Relaxed structures: MgAg3

One point defect at a time was put into MgAg3: Ag vacancy (site 1 of 3); Mg-on-Ag antisite (site 3 of 3). The perfect cell has 32 atoms. Its lattice was held, and the atoms relaxed.

MgAg3 (C2/m), relaxed in r2SCAN:
{"group": "C2/m", "cell": {"a": 5.854, "b": 5.854, "c": 8.646, "beta": 109.79}, "sites": [["Ag", "4e", 0.25, 0.25, 0], ["Ag", "4h", 0, 0.2497, 0.5], ["Ag", "4i", 0.1237, 0.5, 0.2478], ["Mg", "4i", 0.1265, 0, 0.2528]]}

MgAg3 (C2/m), relaxed in PBEsol:
{"group": "C2/m", "cell": {"a": 5.794, "b": 5.794, "c": 8.58, "beta": 109.73}, "sites": [["Ag", "4e", 0.25, 0.25, 0], ["Ag", "4h", 0, 0.2497, 0.5], ["Ag", "4i", 0.1235, 0.5, 0.2474], ["Mg", "4i", 0.1266, 0, 0.2531]]}

A neutral Ag vacancy (site 1 of 3) in MgAg3 (C2/m), 32-atom cell, relaxed in r2SCAN:
{"group": "P-1", "cell": {"a": 8.279, "b": 8.279, "c": 8.646, "alpha": 103.85, "beta": 103.85, "gamma": 90.0}, "sites": [["Ag", "1c", 0, 0.5, 0], ["Ag", "1d", 0.5, 0, 0], ["Ag", "1e", 0.5, 0.5, 0], ["Ag", "2i", 0.0611, 0.8102, 0.2456], ["Ag", "2i", 0.0618, 0.3126, 0.2465], ["Ag", "2i", 0.1243, 0.1226, 0.4975], ["Ag", "2i", 0.1261, 0.6278, 0.5049], ["Ag", "2i", 0.2482, 0.7486, 0.9992], ["Ag", "2i", 0.2487, 0.2516, 0.0012], ["Ag", "2i", 0.3747, 0.3736, 0.4995], ["Ag", "2i", 0.375, 0.8765, 0.5009], ["Ag", "2i", 0.4379, 0.187, 0.753], ["Ag", "2i", 0.4385, 0.6893, 0.7525], ["Mg", "2i", 0.1811, 0.9407, 0.7566], ["Mg", "2i", 0.1863, 0.435, 0.7472], ["Mg", "2i", 0.3036, 0.0601, 0.2446], ["Mg", "2i", 0.3132, 0.5645, 0.2535]]}

A neutral Ag vacancy (site 1 of 3) in MgAg3 (C2/m), 32-atom cell, relaxed in PBEsol:
{"group": "P-1", "cell": {"a": 8.194, "b": 8.194, "c": 8.58, "alpha": 103.81, "beta": 103.81, "gamma": 90.0}, "sites": [["Ag", "1c", 0, 0.5, 0], ["Ag", "1d", 0.5, 0, 0], ["Ag", "1e", 0.5, 0.5, 0], ["Ag", "2i", 0.061, 0.8101, 0.2451], ["Ag", "2i", 0.0617, 0.3125, 0.246], ["Ag", "2i", 0.1244, 0.1228, 0.4981], ["Ag", "2i", 0.126, 0.6278, 0.505], ["Ag", "2i", 0.2482, 0.7485, 0.9993], ["Ag", "2i", 0.2487, 0.2516, 0.0011], ["Ag", "2i", 0.3746, 0.3737, 0.4995], ["Ag", "2i", 0.375, 0.8765, 0.5007], ["Ag", "2i", 0.4382, 0.1872, 0.7536], ["Ag", "2i", 0.4387, 0.6894, 0.7531], ["Mg", "2i", 0.1814, 0.9404, 0.7559], ["Mg", "2i", 0.1864, 0.4351, 0.7468], ["Mg", "2i", 0.3041, 0.0604, 0.2452], ["Mg", "2i", 0.3134, 0.5645, 0.2539]]}

A neutral Mg-on-Ag antisite (site 3 of 3) in MgAg3 (C2/m), 32-atom cell, relaxed in r2SCAN:
32
Lattice="0 -8.2792 0 8.2792 0 0 -2.0698 -2.0698 8.1352" pbc="T T T"
Ag 2.073 -8.279 0.03
Ag 0.001 -6.206 0.03
Ag 4.14 -6.204 0.026
Ag 2.075 -4.139 0.026
Mg -0.008 -8.287 2.037
Mg 4.147 -8.288 2.044
Ag 2.078 -6.201 2.038
Ag 6.201 -6.203 2.026
Mg -0.009 -4.132 2.044
Ag 2.077 -2.078 2.026
Ag 6.202 -2.078 1.995
Mg 4.148 -4.131 2.078
Ag 2.071 -8.284 4.039
Ag 6.21 -8.288 4.041
Ag -0.004 -6.209 4.039
Ag -0.008 -2.07 4.041
Ag 4.142 -6.207 4.097
Ag 2.072 -4.138 4.097
Ag 6.21 -4.134 4.098
Ag 4.146 -2.07 4.098
Ag 0.001 -8.279 6.122
Ag 4.141 -8.278 6.117
Mg 2.004 -6.276 6.07
Mg 6.275 -6.275 6.079
Ag 0.001 -4.138 6.117
Mg 4.139 -4.14 6.122
Mg 2.004 -2.005 6.079
Mg 6.275 -2.004 6.091
Ag 4.134 -6.213 8.104
Ag 2.066 -4.145 8.104
Ag 6.213 -4.142 8.107
Ag 4.137 -2.066 8.107

A neutral Mg-on-Ag antisite (site 3 of 3) in MgAg3 (C2/m), 32-atom cell, relaxed in PBEsol:
32
Lattice="0 -8.1937 0 8.1937 0 0 -2.0484 -2.0484 8.0758" pbc="T T T"
Ag 2.051 -8.193 0.029
Ag 0 -6.143 0.029
Ag 4.097 -6.141 0.024
Ag 2.053 -4.096 0.024
Mg -0.008 -8.202 2.026
Mg 4.104 -8.202 2.031
Ag 2.056 -6.138 2.019
Ag 6.137 -6.139 2.009
Mg -0.008 -4.089 2.031
Ag 2.055 -2.056 2.009
Ag 6.138 -2.056 1.975
Mg 4.105 -4.089 2.061
Ag 2.049 -8.198 4.012
Ag 6.146 -8.202 4.013
Ag -0.004 -6.145 4.012
Ag -0.009 -2.048 4.013
Ag 4.099 -6.145 4.065
Ag 2.049 -4.095 4.065
Ag 6.147 -4.09 4.065
Ag 4.103 -2.047 4.065
Mg 1.982 -6.212 6.024
Mg 6.212 -6.212 6.032
Mg 1.981 -1.982 6.032
Mg 6.212 -1.981 6.043
Ag 0 -8.194 6.083
Ag 4.098 -8.193 6.077
Ag 0 -4.096 6.077
Mg 4.097 -4.097 6.077
Ag 4.092 -6.15 8.046
Ag 2.043 -4.102 8.046
Ag 6.151 -4.099 8.05
Ag 4.095 -2.043 8.05
